Relaxed structures: GeSiO4

In GeSiO4, one Ge atom in 4 was replaced by Ga or Bi. All runs used one cell of 24 atoms, in which the atoms and the lattice relaxed.

Ga substituting for Ge in GeSiO4 (C2221), 1 in 4, spin-polarized, relaxed in PBEsol (VASP):
{"group": "C2", "cell": {"a": 15.707, "b": 7.148, "c": 7.17, "beta": 117.14}, "sites": [["Ga", "2b", 0, 0.5636, 0.5], ["Ge", "2a", 0, 0.0621, 0], ["Ge", "4c", 0.25, 0.4363, 0.2483], ["O", "4c", 0.0276, 0.2065, 0.2163], ["O", "4c", 0.0307, 0.7132, 0.7268], ["O", "4c", 0.1034, 0.9345, 0.0562], ["O", "4c", 0.1053, 0.4239, 0.5484], ["O", "4c", 0.1485, 0.0622, 0.5851], ["O", "4c", 0.1511, 0.5768, 0.103], ["O", "4c", 0.2185, 0.2834, 0.3961], ["O", "4c", 0.2213, 0.799, 0.9154], ["Si", "4c", 0.1247, 0.2463, 0.4336], ["Si", "4c", 0.1255, 0.755, 0.9431]]}
